Relaxed structures: Mg3Zn2O5

Films of Mg3Zn2O5 with (010) faces were cut to different thicknesses. Each has the bulk's composition, and bare surfaces. The in-plane lattice was held at the bulk's, and all atoms relaxed.

Mg3Zn2O5 (Immm), relaxed in PBEsol (VASP):
{"group": "Immm", "cell": {"a": 3.002, "b": 4.234, "c": 14.957}, "sites": [["Mg", "2a", 0, 0, 0], ["Mg", "4i", 0, 0, 0.4002], ["O", "2d", 0, 0.5, 0], ["O", "4j", 0, 0.5, 0.1979], ["O", "4j", 0, 0.5, 0.4023], ["Zn", "4i", 0, 0, 0.1997]]}

The (010) surface of Mg3Zn2O5 (Immm), 4.2 Å film, relaxed in PBEsol (VASP):
20
Lattice="14.9565 0 0 0 3.0017 0 0 0 15.1171" pbc="T T F"
O 2.981 0 6.436
O 11.976 0 6.436
O 0 0 6.493
O 5.998 0 6.483
O 8.959 0 6.483
Mg 1.497 1.501 6.539
Zn 4.485 1.501 6.541
Mg 7.478 1.501 6.526
Zn 10.471 1.501 6.541
Mg 13.459 1.501 6.539
Mg 0 0 8.591
Zn 2.993 0 8.576
Mg 5.981 0 8.578
Mg 8.975 0 8.578
Zn 11.964 0 8.576
O 1.481 1.501 8.634
O 7.478 1.501 8.624
O 13.476 1.501 8.634
O 4.498 1.501 8.681
O 10.459 1.501 8.681

The (010) surface of Mg3Zn2O5 (Immm), 6.4 Å film, relaxed in PBEsol (VASP):
30
Lattice="14.9565 0 0 0 3.0017 0 0 0 17.2343" pbc="T T F"
O 0 0 6.5
O 2.984 0 6.455
O 6.001 0 6.482
O 8.955 0 6.482
O 11.973 0 6.455
Mg 1.497 1.501 6.543
Zn 4.493 1.501 6.504
Mg 7.478 1.501 6.526
Zn 10.464 1.501 6.504
Mg 13.46 1.501 6.543
Mg 0 0 8.617
Zn 3.007 0 8.617
Mg 5.976 0 8.617
Mg 8.98 0 8.617
Zn 11.95 0 8.617
O 1.467 1.501 8.617
O 4.522 1.501 8.617
O 7.478 1.501 8.617
O 10.435 1.501 8.617
O 13.49 1.501 8.617
O 0 0 10.735
Mg 1.497 1.501 10.691
Zn 4.493 1.501 10.73
Mg 7.478 1.501 10.709
Zn 10.464 1.501 10.73
Mg 13.46 1.501 10.691
O 2.984 0 10.779
O 6.001 0 10.752
O 8.955 0 10.752
O 11.973 0 10.779

The (010) surface of Mg3Zn2O5 (Immm), 8.5 Å film, relaxed in PBEsol (VASP):
40
Lattice="14.9565 0 0 0 3.0017 0 0 0 19.3514" pbc="T T F"
O 2.984 0 6.447
O 11.972 0 6.447
O 0 0 6.491
O 6 0 6.487
O 8.957 0 6.487
Mg 1.491 1.501 6.54
Zn 4.497 1.501 6.509
Mg 7.478 1.501 6.535
Zn 10.46 1.501 6.509
Mg 13.465 1.501 6.54
Mg 0 0 8.618
Zn 3 0 8.587
Mg 5.976 0 8.623
Mg 8.981 0 8.623
Zn 11.956 0 8.587
O 1.462 1.501 8.617
O 4.519 1.501 8.633
O 7.478 1.501 8.621
O 10.437 1.501 8.633
O 13.495 1.501 8.617
O 0 0 10.73
O 2.959 0 10.718
O 6.017 0 10.735
O 8.94 0 10.735
O 11.998 0 10.718
Mg 1.503 1.501 10.728
Mg 7.478 1.501 10.733
Mg 13.454 1.501 10.728
Zn 4.478 1.501 10.765
Zn 10.479 1.501 10.765
Mg 0 0 12.816
Zn 2.981 0 12.843
Mg 5.987 0 12.812
Mg 8.969 0 12.812
Zn 11.975 0 12.843
O 1.479 1.501 12.864
O 4.494 1.501 12.904
O 7.478 1.501 12.86
O 10.462 1.501 12.904
O 13.478 1.501 12.864
